Relaxed structures: Pb2RuNbO6

In Pb2RuNbO6, every Ru atom was replaced by Al or Fe. Each began in the structure of Pb2RuNbO6, and the atoms and the lattice relaxed within its symmetry.

Pb2FeNbO6 (P4/mmm), spin-polarized, unstable to distortion according to a learned potential, relaxed in PBE (VASP):
{"group": "P4/mmm", "cell": {"a": 3.988, "c": 8.203}, "sites": [["Fe", "1b", 0, 0, 0.5], ["Nb", "1a", 0, 0, 0], ["O", "2e", 0, 0.5, 0.5], ["O", "2f", 0, 0.5, 0], ["O", "2g", 0, 0, 0.2427], ["Pb", "2h", 0.5, 0.5, 0.2813]]}

Pb2AlNbO6 (P4/mmm), held on the lattice of Pb2RuNbO6, relaxed in PBE (VASP):
{"group": "P4/mmm", "cell": {"a": 4.053, "c": 8.02}, "sites": [["Al", "1b", 0, 0, 0.5], ["Nb", "1a", 0, 0, 0], ["O", "2e", 0, 0.5, 0.5], ["O", "2f", 0, 0.5, 0], ["O", "2g", 0, 0, 0.2513], ["Pb", "2h", 0.5, 0.5, 0.284]]}
